Crystal record: CaPtGe (P21/c)

The starting structure is a calculated one from the Alexandria database (agm002141430).

The geometry is from r2SCAN (our DFT code, 500 eV cutoff) under symmetry constraints. Single-point runs followed with the hybrid HSE06 (our DFT code). Values from PBEsol (our DFT code) and the machine-learned potential PET-OMAD-S follow a separate relaxation.

Computing times, on virtual CPUs of a shared AMD EPYC server
Method | k-points | One run
r2SCAN (our DFT code) | 6×6×5 | 3.1 min on 1 CPU
r2SCAN (GPAW) | 6×6×5 | not given
PBEsol (our DFT code) | 6×6×5 | 1.8 min on 1 CPU
r2SCAN+SOC (our DFT code) | 6×6×5 | 90 s on 4 CPUs
mBEEF (VASP) | 6×6×5 | not given
HSE06 (our DFT code) | 6×6×5 | 76 s on 8 CPUs
HISS (our DFT code) | 6×6×5 | 81 s on 8 CPUs
PET-OMAD-S | n/a | under 1 s on 1 CPU
One run is the wall time to compute the 12-atom cell from scratch, at fixed geometry with those k-points, plus any analysis of its bands, orbitals and charges, which differs between methods.

HSE06 tends to make a metal's bands too wide and its moments too large, so a GGA is often nearer to measurement. The density of states is a broadened average over interpolated bands, and can be 20% or more from the value at the Fermi level itself.

data_CaPtGe
_symmetry_space_group_name_H-M 'P21/c'
_symmetry_Int_Tables_number 14
_cell_length_a 6.051
_cell_length_b 5.926
_cell_length_c 7.861
_cell_angle_alpha 90
_cell_angle_beta 117.95
_cell_angle_gamma 90
loop_
_atom_site_label
_atom_site_fract_x
_atom_site_fract_y
_atom_site_fract_z
Ca1 0.793 0.3679 0.1132
Ge1 0.2272 0.1267 0.0499
Pt1 0.3792 0.3987 0.3093

At 0 K, PBEsol finds no imaginary vibration at the zone centre.

Property | r2SCAN | HSE06 | PBEsol | PET-OMAD-S
Formation energy (eV/atom) | −0.972 | n/a | −0.901 | −0.896
Volume per atom (Å³) | 20.75 | n/a | 20.17 | 20.05
Bulk modulus (GPa) | n/a | n/a | 68 | 66
Density of states within 0.4 eV of E_F (states/eV per atom) | 0.25 | 0.20 | 0.30 | n/a
Shear modulus (GPa) | n/a | n/a | 30 | 31
Debye temperature from elasticity (K) | n/a | n/a | 231 | 233
Highest phonon at Γ (cm⁻¹) | n/a | n/a | 262 | 259

It has no band gap in r2SCAN. It has none in HSE06 or HISS either.